Relaxed structures: HfWSe5

In HfWSe5 at 2.5 GPa, every Hf atom was replaced by Ti or V. Each began in the structure of HfWSe5, and the atoms and the lattice relaxed at 2.5 GPa within its symmetry.

HfWSe5 (Pmn21), at 2.5 GPa, relaxed in PBEsol (SIESTA):
{"group": "Pmn2_1", "cell": {"a": 4.875, "b": 5.048, "c": 16.34}, "sites": [["Hf", "2a", 0, 0.9552, 0.8436], ["Se", "2a", 0, 0.4433, 0.1651], ["Se", "2a", 0, 0.4692, 0.8625], ["Se", "2a", 0, 0.9532, 0.0049], ["Se", "2a", 0, 0.9768, 0.6767], ["Se", "2a", 0, 0.9805, 0.3031], ["W", "2a", 0, 0.887, 0.1441]]}

TiWSe5 (Pmn21), at 2.5 GPa, relaxed in PBE (Quantum ESPRESSO):
{"group": "Pmn2_1", "cell": {"a": 4.572, "b": 5.943, "c": 14.85}, "sites": [["Se", "2a", 0, 0.0292, 0.9986], ["Se", "2a", 0, 0.468, 0.8552], ["Se", "2a", 0, 0.542, 0.1574], ["Se", "2a", 0, 0.9064, 0.6724], ["Se", "2a", 0, 0.9911, 0.3236], ["Ti", "2a", 0, 0.8411, 0.8434], ["W", "2a", 0, 0.9164, 0.1494]]}

VWSe5 (Pmn21), at 2.5 GPa, spin-polarized, relaxed in PBE (Quantum ESPRESSO):
{"group": "Pmn2_1", "cell": {"a": 4.531, "b": 5.88, "c": 14.817}, "sites": [["Se", "2a", 0, 0.0284, 0.9977], ["Se", "2a", 0, 0.5021, 0.8561], ["Se", "2a", 0, 0.5128, 0.1487], ["Se", "2a", 0, 0.9358, 0.6809], ["Se", "2a", 0, 0.9831, 0.3192], ["V", "2a", 0, 0.8676, 0.8496], ["W", "2a", 0, 0.8927, 0.1479]]}

VWSe5 (Pmn21), at 2.5 GPa, spin-polarized, relaxed in PBEsol (SIESTA):
{"group": "Pmn2_1", "cell": {"a": 4.553, "b": 5.628, "c": 14.804}, "sites": [["Se", "2a", 0, 0.0199, 0.9979], ["Se", "2a", 0, 0.4817, 0.8519], ["Se", "2a", 0, 0.4919, 0.1527], ["Se", "2a", 0, 0.9387, 0.6799], ["Se", "2a", 0, 0.9831, 0.3205], ["V", "2a", 0, 0.8647, 0.8482], ["W", "2a", 0, 0.8881, 0.1489]]}
